Orthorhombic RhCoAs from first principles

The starting structure is Materials Project mp-22546.

Method
VASP relaxed the atoms and the lattice in PBE, with PBE PAW potentials (Co, As, Rh_pv), a 520 eV cutoff, Gaussian smearing of 0.1 eV and 5×7×4 k-points along the computed cell's own vectors. The spins are collinear and spin–orbit coupling is left out, so no moment has an orbital part. An atom's moment is the part within a sphere round it, so the atoms' moments needn't add up to the cell's. In a test, a search of spin orders like the one below ended with antiparallel spins for three in four known antiferromagnets, and with parallel ones for seven in eight ferromagnets.

Computing times, on virtual CPUs of a shared server
Method | k-points | Work | Runs | Total CPU time
PBE (VASP) | 5×7×4 | 1 cell of 12 atoms, relaxed | 6 | 3 h
A total includes any relaxation, mostly from another method's geometry, and further runs for band edges, spin states, other properties or references, whose cells and meshes can differ.

The PBE formation energy is against the pure elements, each relaxed by the same method, and has no fitted corrections. In a test on known compounds, such values lay typically 0.05 eV per atom from measured enthalpies, and over 0.18 in one case of ten. It doesn't show whether the crystal is stable against other compounds.

Results
Property | Method and value
Net spin moment of the 12-atom cell | PBE gives 1.52 μB
Formation energy | PBE gives −0.301 eV/atom
Volume | PBE gives 13.17 Å³ per atom

In PBE the state given has parallel spins, and no gap or one of under 0.1 eV. Its spins started with sizes of 2.5 μB on Co. The crystal was first relaxed from a start with parallel spins, and two other patterns of signs were then tried at that geometry. The first state is the one given. The nearest other had antiparallel spins that cancel, and lay within 1 meV per atom of Co of it, above or below. So small a difference leaves the true order open. The relaxation kept the symmetry of the atoms and their starting spins. Any distortions of under 0.02 Å were then averaged out.

Structure
The crystal is orthorhombic, Pnma (No. 62), with a = 5.950 Å, b = 3.789 Å, c = 7.010 Å. These and the sites are of the conventional cell, and the computed one has 12 atoms.

Element | Site | Position | Spin moment in PBE (μB)
Co | 4c | 0.3572, 1/4, 0.4383 | 0.35
As | 4c | 0.2377, 1/4, 0.1257 | −0.01
Rh | 4c | 0.0353, 3/4, 0.3302 | 0.05

Experiment
The measured lattice constant a is 5.918 Å (Crystallography Open Database entry 1008977, 1984), while PBE gives 5.950 Å. The measured lattice constant b is 3.746 Å (Crystallography Open Database entry 1008977, 1984), while PBE gives 3.789 Å. The measured lattice constant c is 7.029 Å (Crystallography Open Database entry 1008977, 1984), while PBE gives 7.010 Å.